Relaxed structures: Zr2TiNi

In Zr2TiNi, every Zr atom was replaced by Nb, Hf or Ta. Each began in the structure of Zr2TiNi, and the atoms and the lattice relaxed within its symmetry.

Zr2TiNi (P4mm), relaxed in mBEEF (VASP):
{"group": "P4mm", "cell": {"a": 3.092, "c": 7.469}, "sites": [["Ni", "1b", 0.5, 0.5, 0.7551], ["Ti", "1a", 0, 0, 0.5814], ["Zr", "1a", 0, 0, 0.9984], ["Zr", "1b", 0.5, 0.5, 0.3096]]}

Nb2TiNi (P4mm), unstable to distortion according to a learned potential, relaxed in r2SCAN (our DFT code):
{"group": "P4mm", "cell": {"a": 2.842, "c": 7.863}, "sites": [["Nb", "1a", 0, 0, 0.0018], ["Nb", "1b", 0.5, 0.5, 0.3028], ["Ni", "1b", 0.5, 0.5, 0.765], ["Ti", "1a", 0, 0, 0.575]]}

Nb2TiNi (P4mm), unstable to distortion according to a learned potential, relaxed in mBEEF (VASP):
{"group": "P4mm", "cell": {"a": 2.807, "c": 7.906}, "sites": [["Nb", "1a", 0, 0, 0.0016], ["Nb", "1b", 0.5, 0.5, 0.2994], ["Ni", "1b", 0.5, 0.5, 0.7699], ["Ti", "1a", 0, 0, 0.5736]]}

Hf2TiNi (P4mm), relaxed in r2SCAN (our DFT code):
{"group": "P4mm", "cell": {"a": 3.1, "c": 7.317}, "sites": [["Hf", "1a", 0, 0, 0.0006], ["Hf", "1b", 0.5, 0.5, 0.3014], ["Ni", "1b", 0.5, 0.5, 0.7649], ["Ti", "1a", 0, 0, 0.5776]]}

Hf2TiNi (P4mm), relaxed in mBEEF (VASP):
{"group": "P4mm", "cell": {"a": 3.077, "c": 7.207}, "sites": [["Hf", "1a", 0, 0, 0.0012], ["Hf", "1b", 0.5, 0.5, 0.2988], ["Ni", "1b", 0.5, 0.5, 0.7698], ["Ti", "1a", 0, 0, 0.5747]]}

Ta2TiNi (P4mm), relaxed in r2SCAN (our DFT code):
{"group": "P4mm", "cell": {"a": 2.864, "c": 7.718}, "sites": [["Ni", "1b", 0.5, 0.5, 0.7685], ["Ta", "1a", 0, 0, 0.0036], ["Ta", "1b", 0.5, 0.5, 0.3], ["Ti", "1a", 0, 0, 0.5725]]}

Ta2TiNi (P4mm), relaxed in mBEEF (VASP):
{"group": "P4mm", "cell": {"a": 2.811, "c": 7.796}, "sites": [["Ni", "1b", 0.5, 0.5, 0.7762], ["Ta", "1a", 0, 0, 0.0031], ["Ta", "1b", 0.5, 0.5, 0.2952], ["Ti", "1a", 0, 0, 0.57]]}

Ta2TiNi (P4mm), held on the lattice of Zr2TiNi, relaxed in PBEsol (our DFT code):
{"group": "P4mm", "cell": {"a": 3.077, "c": 7.392}, "sites": [["Ni", "1b", 0.5, 0.5, 0.7855], ["Ta", "1a", 0, 0, 0.0083], ["Ta", "1b", 0.5, 0.5, 0.2912], ["Ti", "1a", 0, 0, 0.5594]]}

Ta2TiNi (P4mm), held on the lattice of Zr2TiNi, relaxed in r2SCAN (our DFT code):
{"group": "P4mm", "cell": {"a": 3.1, "c": 7.526}, "sites": [["Ni", "1b", 0.5, 0.5, 0.8031], ["Ta", "1a", 0, 0, 0.0074], ["Ta", "1b", 0.5, 0.5, 0.2818], ["Ti", "1a", 0, 0, 0.5522]]}

Ta2TiNi (P4mm), held on the lattice of Zr2TiNi, relaxed in mBEEF (VASP):
{"group": "P4mm", "cell": {"a": 3.092, "c": 7.469}, "sites": [["Ni", "1b", 0.5, 0.5, 0.8107], ["Ta", "1a", 0, 0, 0.0092], ["Ta", "1b", 0.5, 0.5, 0.2773], ["Ti", "1a", 0, 0, 0.5474]]}
